Relaxed structures: MgGeN2

In MgGeN2, every Ge atom was replaced by Si or Sn. Each began in the structure of MgGeN2, and the atoms and the lattice relaxed within its symmetry.

MgSiN2 (P3m1), relaxed in LDA (SIESTA):
{"group": "P3m1", "cell": {"a": 3.066, "c": 5.25}, "sites": [["Mg", "1a", 0, 0, 0.989], ["N", "1a", 0, 0, 0.3981], ["N", "1b", "1/3", "2/3", 0.8371], ["Si", "1b", "1/3", "2/3", 0.5257]]}

MgSnN2 (P3m1), relaxed in LDA (SIESTA):
{"group": "P3m1", "cell": {"a": 3.418, "c": 5.542}, "sites": [["Mg", "1a", 0, 0, 0.9846], ["N", "1a", 0, 0, 0.369], ["N", "1b", "1/3", "2/3", 0.8784], ["Sn", "1b", "1/3", "2/3", 0.5181]]}

MgSnN2 (P3m1), held on the lattice of MgGeN2, relaxed in LDA (SIESTA):
{"group": "P3m1", "cell": {"a": 3.202, "c": 5.359}, "sites": [["Mg", "1a", 0, 0, 0.9897], ["N", "1a", 0, 0, 0.3598], ["N", "1b", "1/3", "2/3", 0.8809], ["Sn", "1b", "1/3", "2/3", 0.5196]]}
